Relaxed structures: Ru3Co2

A uniaxial stress strained Ru3Co2 along [001]. Positive strain is tensile. The atoms and the rest of the lattice relaxed, so that the only stress is the imposed one.

Ru3Co2 (I4/mmm), spin-polarized, relaxed in PBEsol (VASP):
{"group": "I4/mmm", "cell": {"a": 2.615, "c": 17.794}, "sites": [["Co", "4e", 0, 0, 0.2945], ["Ru", "2b", 0, 0, 0.5], ["Ru", "4e", 0, 0, 0.1075]]}

Ru3Co2 (I4/mmm), spin-polarized, relaxed in LDA (our DFT code):
{"group": "I4/mmm", "cell": {"a": 2.592, "c": 17.689}, "sites": [["Co", "4e", 0, 0, 0.2946], ["Ru", "2b", 0, 0, 0.5], ["Ru", "4e", 0, 0, 0.108]]}

Ru3Co2 (I4/mmm), spin-polarized, relaxed in r2SCAN (our DFT code) (doubtful):
{"group": "I4/mmm", "cell": {"a": 2.732, "c": 16.982}, "sites": [["Co", "4e", 0, 0, 0.291], ["Ru", "2b", 0, 0, 0.5], ["Ru", "4e", 0, 0, 0.1087]]}

Ru3Co2 (I4/mmm), -2.4% uniaxial strain along [001], spin-polarized, relaxed in PBEsol (VASP):
{"group": "I4/mmm", "cell": {"a": 2.638, "c": 17.366}, "sites": [["Co", "4e", 0, 0, 0.2941], ["Ru", "2b", 0, 0, 0.5], ["Ru", "4e", 0, 0, 0.1082]]}

Ru3Co2 (I4/mmm), -2.4% uniaxial strain along [001], spin-polarized, relaxed in LDA (our DFT code):
{"group": "I4/mmm", "cell": {"a": 2.614, "c": 17.264}, "sites": [["Co", "4e", 0, 0, 0.2942], ["Ru", "2b", 0, 0, 0.5], ["Ru", "4e", 0, 0, 0.1085]]}

Ru3Co2 (I4/mmm), -2.4% uniaxial strain along [001], spin-polarized, relaxed in r2SCAN (our DFT code) (doubtful):
{"group": "I4/mmm", "cell": {"a": 2.76, "c": 16.571}, "sites": [["Co", "4e", 0, 0, 0.2904], ["Ru", "2b", 0, 0, 0.5], ["Ru", "4e", 0, 0, 0.1094]]}

Ru3Co2 (I4/mmm), -1.2% uniaxial strain along [001], spin-polarized, relaxed in PBEsol (VASP):
{"group": "I4/mmm", "cell": {"a": 2.626, "c": 17.58}, "sites": [["Co", "4e", 0, 0, 0.2943], ["Ru", "2b", 0, 0, 0.5], ["Ru", "4e", 0, 0, 0.1078]]}

Ru3Co2 (I4/mmm), -1.2% uniaxial strain along [001], spin-polarized, relaxed in LDA (our DFT code):
{"group": "I4/mmm", "cell": {"a": 2.603, "c": 17.476}, "sites": [["Co", "4e", 0, 0, 0.2944], ["Ru", "2b", 0, 0, 0.5], ["Ru", "4e", 0, 0, 0.1083]]}

Ru3Co2 (I4/mmm), -1.2% uniaxial strain along [001], spin-polarized, relaxed in r2SCAN (our DFT code) (doubtful):
{"group": "I4/mmm", "cell": {"a": 2.746, "c": 16.774}, "sites": [["Co", "4e", 0, 0, 0.2907], ["Ru", "2b", 0, 0, 0.5], ["Ru", "4e", 0, 0, 0.109]]}

Ru3Co2 (I4/mmm), +1.2% uniaxial strain along [001], spin-polarized, relaxed in PBEsol (VASP):
{"group": "I4/mmm", "cell": {"a": 2.605, "c": 18.007}, "sites": [["Co", "4e", 0, 0, 0.2947], ["Ru", "2b", 0, 0, 0.5], ["Ru", "4e", 0, 0, 0.1072]]}

Ru3Co2 (I4/mmm), +1.2% uniaxial strain along [001], spin-polarized, relaxed in LDA (our DFT code):
{"group": "I4/mmm", "cell": {"a": 2.582, "c": 17.901}, "sites": [["Co", "4e", 0, 0, 0.2948], ["Ru", "2b", 0, 0, 0.5], ["Ru", "4e", 0, 0, 0.1077]]}

Ru3Co2 (I4/mmm), +1.2% uniaxial strain along [001], spin-polarized, relaxed in r2SCAN (our DFT code) (doubtful):
{"group": "I4/mmm", "cell": {"a": 2.718, "c": 17.182}, "sites": [["Co", "4e", 0, 0, 0.2912], ["Ru", "2b", 0, 0, 0.5], ["Ru", "4e", 0, 0, 0.1083]]}

Ru3Co2 (I4/mmm), +2.4% uniaxial strain along [001], spin-polarized, relaxed in PBEsol (VASP):
{"group": "I4/mmm", "cell": {"a": 2.596, "c": 18.221}, "sites": [["Co", "4e", 0, 0, 0.2949], ["Ru", "2b", 0, 0, 0.5], ["Ru", "4e", 0, 0, 0.1069]]}

Ru3Co2 (I4/mmm), +2.4% uniaxial strain along [001], spin-polarized, relaxed in LDA (our DFT code):
{"group": "I4/mmm", "cell": {"a": 2.573, "c": 18.113}, "sites": [["Co", "4e", 0, 0, 0.295], ["Ru", "2b", 0, 0, 0.5], ["Ru", "4e", 0, 0, 0.1074]]}

Ru3Co2 (I4/mmm), +2.4% uniaxial strain along [001], spin-polarized, relaxed in r2SCAN (our DFT code) (doubtful):
{"group": "I4/mmm", "cell": {"a": 2.703, "c": 17.386}, "sites": [["Co", "4e", 0, 0, 0.2916], ["Ru", "2b", 0, 0, 0.5], ["Ru", "4e", 0, 0, 0.1079]]}

Ru3Co2 (I4/mmm), +2.4% uniaxial strain along [001], other dimensions held, spin-polarized, relaxed in PBEsol (VASP):
{"group": "I4/mmm", "cell": {"a": 2.615, "c": 18.221}, "sites": [["Co", "4e", 0, 0, 0.2949], ["Ru", "2b", 0, 0, 0.5], ["Ru", "4e", 0, 0, 0.1067]]}

Ru3Co2 (I4/mmm), +2.4% uniaxial strain along [001], other dimensions held, spin-polarized, relaxed in LDA (our DFT code):
{"group": "I4/mmm", "cell": {"a": 2.592, "c": 18.113}, "sites": [["Co", "4e", 0, 0, 0.295], ["Ru", "2b", 0, 0, 0.5], ["Ru", "4e", 0, 0, 0.1073]]}

Ru3Co2 (I4/mmm), +2.4% uniaxial strain along [001], other dimensions held, spin-polarized, relaxed in r2SCAN (our DFT code) (doubtful):
{"group": "I4/mmm", "cell": {"a": 2.732, "c": 17.386}, "sites": [["Co", "4e", 0, 0, 0.2915], ["Ru", "2b", 0, 0, 0.5], ["Ru", "4e", 0, 0, 0.1079]]}
